Relaxed structures: MoSSe

In a sheet of MoSSe, every Mo atom was replaced by Ti, Sn, W or Re. Each began in the structure of MoSSe, and the atoms and the in-plane lattice relaxed within its symmetry.

A sheet of TiSSe, relaxed in PBEsol (VASP):
3
Lattice="3.3595 0 0 -1.6798 2.9094 0 0 0 16.1859" pbc="T T F"
S 1.68 0.97 6.556
Ti 0 0 7.969
Se 1.68 0.97 9.666

A sheet of SnSSe, held on the lattice of MoSSe, relaxed in PBEsol (VASP):
3
Lattice="3.2032 0 0 -1.6016 2.7741 0 0 0 16.2364" pbc="T T F"
S 1.602 0.925 6.235
Sn 0 0 7.94
Se 1.602 0.925 10.088
